Crystal record: ZrNiCuAl (P63mc)

The starting structure is a calculated one from the Open Quantum Materials Database.

Method
r2SCAN: meta-GGA DFT, gave the structure
HSE06: hybrid DFT, relaxed for itself
PBEsol: plane-wave DFT, relaxed for itself

Computing times, on virtual CPUs of a shared AMD EPYC server
Method | k-points | One run
r2SCAN | 10×10×4 | 73 s on 1 CPU
PBEsol | 10×10×4 | 36 s on 1 CPU
r2SCAN+rVV10 | 10×10×4 | 42 s on 1 CPU
HSE06 | 8×8×3 | 57 s on 4 CPUs
HISS | 8×8×3 | 55 s on 4 CPUs
One run is the wall time to compute the 8-atom cell from scratch, at fixed geometry with those k-points, plus any analysis of its bands, orbitals and charges, which differs between methods.

The properties listed below are for a state with no moment on Ni. The resistivity is only the part that phonons cause in a perfect, ordered crystal, by the Boltzmann equation with harmonic phonons and no thermal expansion. In tests, half of 74 compounds measured 1.1 to 2 times r2SCAN's value, or 1.2 to 2.1 times PBEsol's, in part from their defects. A quarter measured more, carbides often several times as much, and a few about a third less than was computed. The mean over directions is the inverse of the mean conductivity, and is near a polycrystal's value. HSE06 tends to make a metal's bands too wide and its moments too large, so a GGA is often nearer to measurement.

Structure
The crystal is hexagonal (P63mc). Its primitive cell in POSCAR format:
ZrNiCuAl
1.0
4.1483 0 0
-2.0741 3.5925 0
0 0 7.981
Al Ni Cu Zr
2 2 2 2
Direct
0 0 0.2632
0 0 0.7632
0.3333 0.6667 0.3334
0.6667 0.3333 0.8334
0.3333 0.6667 0.6658
0.6667 0.3333 0.1658
0.3333 0.6667 0.9994
0.6667 0.3333 0.4994

Properties
Property | Method and value
Formation energy (eV/atom) | r2SCAN gives −0.524, HSE06 gives −0.514, PBEsol gives −0.517
Volume per atom (Å³) | r2SCAN gives 14.87, HSE06 gives 14.92, PBEsol gives 14.63
Resistivity from phonons at 300 K (mean over directions), in μΩ cm | r2SCAN gives 45.6, PBEsol gives 40.0
Bulk modulus (GPa) | PBEsol gives 151

It has no band gap in r2SCAN. It has none in HSE06 or HISS either. The force field EAM disagrees on the bulk modulus, giving 106 GPa.

Stability
At 0 K, r2SCAN finds no imaginary vibration in a supercell of 256 atoms.